Relaxed structures: MnAlGe

The amount of Si in MnAlGe was varied, by putting it in place of one Ge atom in cells of 24 and 12 atoms. In each cell the atoms and the lattice relaxed.

MnAlGe (P4/nmm), spin-polarized, relaxed in revTPSS (VASP):
{"group": "P4/nmm", "origin": 2, "cell": {"a": 3.836, "c": 5.903}, "sites": [["Al", "2c", 0.25, 0.25, 0.7029], ["Ge", "2c", 0.25, 0.25, 0.2773], ["Mn", "2a", 0.25, 0.75, 0]]}

Si substituting for Ge in MnAlGe (P4/nmm), 12.5% Si, spin-polarized, relaxed in r2SCAN (VASP):
{"group": "I4mm", "cell": {"a": 7.697, "c": 11.922}, "sites": [["Al", "2a", 0, 0, 0.1556], ["Al", "2a", 0, 0, 0.6495], ["Al", "4b", 0, 0.5, 0.1492], ["Al", "8c", 0.2474, 0.2474, 0.3497], ["Ge", "2a", 0, 0, 0.8585], ["Ge", "4b", 0, 0.5, 0.3585], ["Ge", "8c", 0.2499, 0.2499, 0.1405], ["Mn", "8d", 0, 0.2485, 0.499], ["Mn", "8d", 0, 0.2498, 0.9996], ["Si", "2a", 0, 0, 0.3657]]}

Si substituting for Ge in MnAlGe (P4/nmm), 12.5% Si, spin-polarized, relaxed in PBEsol (Quantum ESPRESSO):
{"group": "I4mm", "cell": {"a": 7.678, "c": 11.633}, "sites": [["Al", "2a", 0, 0, 0.1545], ["Al", "2a", 0, 0, 0.6461], ["Al", "4b", 0, 0.5, 0.1461], ["Al", "8c", 0.2469, 0.2469, 0.3522], ["Ge", "2a", 0, 0, 0.8608], ["Ge", "4b", 0, 0.5, 0.3627], ["Ge", "8c", 0.2498, 0.2498, 0.1366], ["Mn", "8d", 0, 0.2478, 0.9994], ["Mn", "8d", 0, 0.2491, 0.4992], ["Si", "2a", 0, 0, 0.3718]]}

Si substituting for Ge in MnAlGe (P4/nmm), 25% Si, spin-polarized, relaxed in r2SCAN (VASP):
12
Lattice="-3.838 3.838 0 -3.838 -3.838 0 3.838 0 5.9447" pbc="T T T"
Ge -3.838 -1.919 1.665
Ge -3.838 1.919 1.665
Al -5.757 0 1.846
Al -1.919 0 1.767
Al 0 -1.919 4.152
Al 0 1.919 4.152
Ge -1.919 0 4.254
Si 1.919 0 4.344
Mn -1.919 -1.923 5.928
Mn -3.842 0 5.928
Mn 0.004 0 5.928
Mn -1.919 1.923 5.928

Si substituting for Ge in MnAlGe (P4/nmm), 25% Si, spin-polarized, relaxed in PBEsol (Quantum ESPRESSO):
12
Lattice="-3.8379 3.8379 0 -3.8379 -3.8379 0 3.8379 0 5.776" pbc="T T T"
Ge -3.838 -1.919 1.563
Al -1.919 0 1.62
Ge -3.838 1.919 1.563
Al -5.757 0 1.809
Al 0 -1.919 4.071
Ge -1.919 0 4.132
Al 0 1.919 4.071
Si 1.919 0 4.34
Mn -1.919 -1.88 5.76
Mn -3.798 0 5.76
Mn -0.039 0 5.76
Mn -1.919 1.88 5.76

Si substituting for Ge in MnAlGe (P4/nmm), 25% Si, spin-polarized, relaxed in revTPSS (VASP):
12
Lattice="-3.8184 3.8184 0 -3.8184 -3.8184 0 3.8184 0 5.8739" pbc="T T T"
Ge -3.818 -1.909 1.615
Ge -3.818 1.909 1.615
Al -1.909 0 1.729
Al -5.728 0 1.816
Al 0 -1.909 4.116
Al 0 1.909 4.116
Ge -1.909 0 4.229
Si 1.909 0 4.326
Mn -1.909 -1.91 5.858
Mn -3.819 0 5.858
Mn 0 0 5.858
Mn -1.909 1.91 5.858
